Relaxed structures: YZnGeN3

One point defect at a time was put into YZnGeN3: N vacancy (next to 1 Ge, 2 Y and 1 Zn); Zn vacancy. The perfect cell has 36 atoms. Its lattice was held, and the atoms relaxed.

YZnGeN3 (Cc), relaxed in HSE06:
{"group": "Cc", "cell": {"a": 10.353, "b": 5.91, "c": 5.189, "beta": 90.35}, "sites": [["Ge", "4a", 0.1731, 0.1666, 0.4855], ["N", "4a", 0.0119, 0.3053, 0.4233], ["N", "4a", 0.1821, 0.1242, 0.8438], ["N", "4a", 0.3084, 0.3381, 0.3792], ["Y", "4a", 0.4993, 0.1891, 0.4661], ["Zn", "4a", 0.3254, 0.3362, 0.99]]}

YZnGeN3 (Cc), relaxed in PBEsol:
{"group": "Cc", "cell": {"a": 10.3, "b": 5.894, "c": 5.177, "beta": 90.4}, "sites": [["Ge", "4a", 0.1731, 0.1682, 0.4849], ["N", "4a", 0.01, 0.3068, 0.4239], ["N", "4a", 0.1832, 0.1256, 0.8455], ["N", "4a", 0.3085, 0.3424, 0.3768], ["Y", "4a", 0.4989, 0.1898, 0.467], ["Zn", "4a", 0.3263, 0.3348, 0.9899]]}

YZnGeN3 (Cc), relaxed in r2SCAN+rVV10:
{"group": "Cc", "cell": {"a": 10.311, "b": 5.89, "c": 5.183, "beta": 90.42}, "sites": [["Ge", "4a", 0.1733, 0.1676, 0.4855], ["N", "4a", 0.0106, 0.3047, 0.4255], ["N", "4a", 0.1838, 0.1242, 0.8439], ["N", "4a", 0.3075, 0.3417, 0.3769], ["Y", "4a", 0.4991, 0.1906, 0.4664], ["Zn", "4a", 0.3258, 0.3351, 0.9899]]}

A neutral N vacancy (next to 1 Ge, 2 Y and 1 Zn) in YZnGeN3 (Cc), 36-atom cell, spin-polarized, relaxed in HSE06:
35
Lattice="0.016 -5.9098 -5.1888 -5.1603 2.9549 -5.1733 5.1924 2.9549 -5.2043" pbc="T T T"
N -0.084 1.802 -12.571
N 1.995 -0.967 -12.322
N -1.81 -0.763 -12.111
Zn 1.902 -1.031 -10.295
Y 0.03 1.763 -10.255
Ge -1.719 -1.109 -10.201
N -0.105 4.033 -10.04
N -3.274 -2.015 -9.753
N 2.025 0.933 -9.735
N 3.412 -2.26 -9.555
N -1.859 0.705 -9.539
Zn -3.372 -1.99 -7.733
Ge 3.423 -1.999 -7.694
Ge -1.783 1.004 -7.691
Zn 1.838 0.982 -7.721
Y 0.021 4.076 -7.728
N -0.118 -4.02 -7.463
Y 0.031 -1.758 -7.547
N -0.113 1.826 -7.311
N -3.196 2.023 -7.169
N 2.04 -0.949 -7.142
N -1.913 -0.715 -6.956
N 3.339 2.247 -6.997
Zn -3.375 1.985 -5.156
Y 0.004 -4.038 -5.063
Ge -1.793 -0.965 -5.106
Zn 1.845 -0.969 -5.122
Ge 3.407 1.957 -5.147
Y 0.044 1.903 -4.962
N -0.11 -1.771 -4.837
N 1.989 0.971 -4.577
N -1.873 0.763 -4.384
Ge -1.795 1.013 -2.529
Zn 1.831 1.001 -2.541
Y 0.013 -1.855 -2.432

A neutral N vacancy (next to 1 Ge, 2 Y and 1 Zn) in YZnGeN3 (Cc), 36-atom cell, spin-polarized, relaxed in PBEsol:
35
Lattice="0.0184 -5.8939 -5.1765 -5.1315 2.947 -5.1586 5.1682 2.947 -5.1944" pbc="T T T"
N -0.057 1.805 -12.573
N 1.983 -0.941 -12.277
N -1.803 -0.769 -12.088
Zn 1.862 -1.035 -10.267
Y 0.038 1.749 -10.258
Ge -1.676 -1.121 -10.17
N -0.082 4.011 -10.034
N -3.234 -2.043 -9.716
N 2.013 0.908 -9.701
N 3.371 -2.248 -9.548
N -1.85 0.707 -9.524
Zn -3.351 -1.982 -7.713
Ge 3.404 -1.986 -7.68
Ge -1.768 1.012 -7.67
Zn 1.812 0.991 -7.705
Y 0.027 4.068 -7.726
Y 0.039 -1.749 -7.496
N -0.092 -4.001 -7.437
N -0.091 1.834 -7.282
N 2.04 -0.913 -7.107
N -3.18 2.043 -7.143
N 3.309 2.231 -6.996
N -1.917 -0.718 -6.944
Ge -1.784 -0.968 -5.088
Zn 1.835 -0.975 -5.105
Ge 3.386 1.939 -5.14
Zn -3.358 1.965 -5.146
Y 0.018 -4.045 -5.039
Y 0.053 1.916 -4.948
N -0.087 -1.782 -4.844
N 1.973 0.942 -4.55
N -1.86 0.775 -4.379
Ge -1.784 1.022 -2.514
Zn 1.812 1.011 -2.529
Y 0.015 -1.842 -2.441

A neutral N vacancy (next to 1 Ge, 2 Y and 1 Zn) in YZnGeN3 (Cc), 36-atom cell, spin-polarized, relaxed in r2SCAN:
35
Lattice="0.0177 -5.9041 -5.1992 -5.15 2.952 -5.182 5.1854 2.952 -5.2165" pbc="T T T"
N -0.068 1.794 -12.607
N 2.002 -0.951 -12.335
N -1.82 -0.763 -12.134
Zn 1.879 -1.044 -10.314
Y 0.035 1.75 -10.281
Ge -1.705 -1.113 -10.221
N -0.09 4.029 -10.071
N -3.256 -2.03 -9.759
N 2.032 0.913 -9.745
N 3.396 -2.258 -9.575
N -1.871 0.705 -9.555
Zn -3.365 -1.987 -7.747
Ge 3.419 -1.993 -7.712
Ge -1.781 1.008 -7.705
Zn 1.835 0.986 -7.741
Y 0.025 4.081 -7.75
Y 0.036 -1.744 -7.564
N -0.103 -4.014 -7.486
N -0.099 1.821 -7.332
N -3.183 2.039 -7.17
N 2.05 -0.929 -7.145
N -1.924 -0.713 -6.966
N 3.325 2.244 -7.012
Ge 3.403 1.95 -5.16
Zn -3.37 1.977 -5.166
Y 0.01 -4.04 -5.077
Ge -1.791 -0.968 -5.115
Zn 1.841 -0.971 -5.135
Y 0.05 1.905 -4.976
N -0.097 -1.766 -4.857
N 1.992 0.956 -4.576
N -1.877 0.765 -4.391
Ge -1.791 1.017 -2.532
Zn 1.824 1.006 -2.548
Y 0.017 -1.849 -2.442

A neutral N vacancy (next to 1 Ge, 2 Y and 1 Zn) in YZnGeN3 (Cc), 36-atom cell, spin-polarized, relaxed in r2SCAN+rVV10:
35
Lattice="0.0191 -5.8904 -5.1832 -5.1361 2.9452 -5.1646 5.1743 2.9452 -5.2018" pbc="T T T"
N -0.06 1.789 -12.575
N 2 -0.945 -12.294
N -1.812 -0.761 -12.096
Zn 1.869 -1.047 -10.278
Ge -1.694 -1.116 -10.188
Y 0.039 1.741 -10.25
N -0.084 4.017 -10.048
N -3.243 -2.03 -9.729
N 2.032 0.904 -9.714
N 3.386 -2.255 -9.548
N -1.864 0.699 -9.527
Zn -3.354 -1.981 -7.72
Ge 3.412 -1.987 -7.688
Ge -1.774 1.007 -7.681
Zn 1.831 0.987 -7.714
Y 0.028 4.073 -7.73
N -0.098 -4.001 -7.465
Y 0.039 -1.733 -7.541
N -0.094 1.818 -7.313
N 2.051 -0.921 -7.12
N -3.172 2.04 -7.148
N 3.316 2.24 -6.994
N -1.922 -0.711 -6.945
Y 0.011 -4.031 -5.059
Ge -1.785 -0.967 -5.097
Zn 1.837 -0.972 -5.115
Ge 3.395 1.943 -5.146
Zn -3.362 1.969 -5.149
Y 0.05 1.905 -4.959
N -0.092 -1.76 -4.844
N 1.988 0.949 -4.561
N -1.874 0.764 -4.378
Ge -1.786 1.018 -2.523
Zn 1.817 1.008 -2.538
Y 0.017 -1.844 -2.433

A neutral Zn vacancy in YZnGeN3 (Cc), 36-atom cell, spin-polarized, relaxed in HSE06:
35
Lattice="0.016 -5.9098 -5.1888 -5.1603 2.9549 -5.1733 5.1924 2.9549 -5.2043" pbc="T T T"
N -0.244 1.89 -12.602
N 2.043 -1.149 -12.281
N -1.899 -0.711 -12.143
Ge -1.695 -0.966 -10.31
Zn 1.832 -0.944 -10.302
Y 0.057 1.845 -10.268
N -0.102 4.139 -10.052
N -0.078 -1.836 -9.994
N -3.096 -2.082 -9.855
N 2.041 0.979 -9.817
N -1.853 0.735 -9.586
N 3.265 -2.238 -9.55
Zn 1.797 0.968 -7.813
Ge 3.305 -1.921 -7.687
Ge -1.709 1.017 -7.74
Y -0.029 4.189 -7.743
Y -0.01 -1.961 -7.611
N -0.077 1.965 -7.56
N -0.09 -4.211 -7.162
N 1.871 -0.939 -7.165
N -3.114 1.999 -7.118
N 3.231 2.184 -6.977
N -1.563 -0.592 -6.903
Y 0.022 1.814 -5.238
Ge -1.71 -0.976 -5.116
Zn 1.767 -0.978 -5.135
Zn -3.288 1.9 -5.121
Ge 3.344 1.976 -5.128
Y 0.009 -4.071 -4.763
N -0.094 -1.826 -4.676
N 1.951 0.959 -4.549
N -1.799 0.742 -4.331
Ge -1.683 0.917 -2.487
Zn 1.764 0.967 -2.523
Y 0.015 -1.803 -2.341

A neutral Zn vacancy in YZnGeN3 (Cc), 36-atom cell, spin-polarized, relaxed in PBEsol:
35
Lattice="0.0184 -5.8939 -5.1765 -5.1315 2.947 -5.1586 5.1682 2.947 -5.1944" pbc="T T T"
N -0.231 1.912 -12.563
N 2.034 -1.096 -12.267
N -1.892 -0.713 -12.125
Ge -1.709 -0.998 -10.275
Zn 1.83 -0.949 -10.328
Y 0.057 1.837 -10.233
N -0.055 -1.849 -9.989
N -0.075 4.122 -10.04
N -3.087 -2.097 -9.773
N 2.03 0.947 -9.783
N -1.86 0.737 -9.577
N 3.248 -2.218 -9.54
Zn 1.778 0.964 -7.798
Ge 3.288 -1.907 -7.67
Ge -1.694 1.018 -7.73
Y 0.006 4.198 -7.72
Y -0.006 -1.978 -7.621
N -0.053 1.963 -7.564
N -0.071 -4.213 -7.138
N 1.851 -0.917 -7.136
N -3.082 2.024 -7.076
N 3.198 2.16 -6.97
N -1.537 -0.598 -6.892
Y 0.025 1.792 -5.248
Ge -1.697 -0.988 -5.096
Zn 1.747 -0.985 -5.123
Zn -3.272 1.925 -5.079
Ge 3.33 1.961 -5.111
Y 0.044 -4.069 -4.745
N -0.072 -1.825 -4.653
N 1.94 0.931 -4.523
N -1.803 0.742 -4.334
Ge -1.699 0.932 -2.476
Zn 1.753 0.981 -2.515
Y 0.02 -1.774 -2.323

A neutral Zn vacancy in YZnGeN3 (Cc), 36-atom cell, spin-polarized, relaxed in r2SCAN:
35
Lattice="0.0177 -5.9041 -5.1992 -5.15 2.952 -5.182 5.1854 2.952 -5.2165" pbc="T T T"
N -0.232 1.888 -12.629
N 2.051 -1.122 -12.304
N -1.907 -0.708 -12.164
Ge -1.699 -0.977 -10.327
Zn 1.835 -0.944 -10.347
Y 0.059 1.839 -10.284
N -0.089 4.143 -10.082
N -0.063 -1.833 -10.03
N -3.082 -2.098 -9.855
N 2.046 0.962 -9.827
N 3.249 -2.232 -9.569
N -1.866 0.732 -9.603
Ge -1.704 1.017 -7.757
Zn 1.788 0.969 -7.832
Y -0.015 4.204 -7.757
Ge 3.298 -1.913 -7.703
Y -0.003 -1.966 -7.641
N -0.066 1.962 -7.591
N -0.078 -4.223 -7.181
N 1.872 -0.921 -7.168
N -3.096 2.011 -7.115
N 3.205 2.18 -6.989
N -1.557 -0.594 -6.916
Y 0.025 1.8 -5.26
Ge -1.705 -0.983 -5.125
Zn 1.761 -0.982 -5.146
Zn -3.281 1.907 -5.122
Ge 3.337 1.972 -5.136
Y 0.023 -4.076 -4.774
N -0.081 -1.821 -4.686
N 1.955 0.941 -4.545
N -1.809 0.738 -4.341
Ge -1.69 0.923 -2.493
Zn 1.763 0.97 -2.528
Y 0.016 -1.788 -2.343

A neutral Zn vacancy in YZnGeN3 (Cc), 36-atom cell, spin-polarized, relaxed in r2SCAN+rVV10:
35
Lattice="0.0191 -5.8904 -5.1832 -5.1361 2.9452 -5.1646 5.1743 2.9452 -5.2018" pbc="T T T"
N -0.223 1.884 -12.59
N 2.056 -1.099 -12.275
N -1.906 -0.704 -12.126
Ge -1.692 -0.976 -10.291
Zn 1.834 -0.941 -10.317
Y 0.063 1.838 -10.249
N -0.083 4.139 -10.051
N -0.053 -1.828 -10.006
N -3.062 -2.102 -9.803
N 2.043 0.956 -9.794
N -1.862 0.733 -9.576
N 3.241 -2.225 -9.542
Zn 1.781 0.968 -7.806
Ge 3.29 -1.905 -7.68
Ge -1.7 1.015 -7.734
Y -0.012 4.202 -7.726
Y -0.004 -1.968 -7.616
N -0.063 1.959 -7.569
N -0.07 -4.221 -7.158
N 1.865 -0.915 -7.147
N -3.085 2.011 -7.088
N 3.191 2.177 -6.97
N -1.569 -0.602 -6.906
Y 0.028 1.795 -5.243
Ge -1.701 -0.986 -5.114
Zn 1.758 -0.982 -5.131
Zn -3.273 1.899 -5.099
Ge 3.33 1.967 -5.121
Y 0.032 -4.074 -4.755
N -0.078 -1.822 -4.68
N 1.954 0.934 -4.53
N -1.802 0.732 -4.332
Ge -1.686 0.922 -2.487
Zn 1.762 0.969 -2.52
Y 0.016 -1.778 -2.338
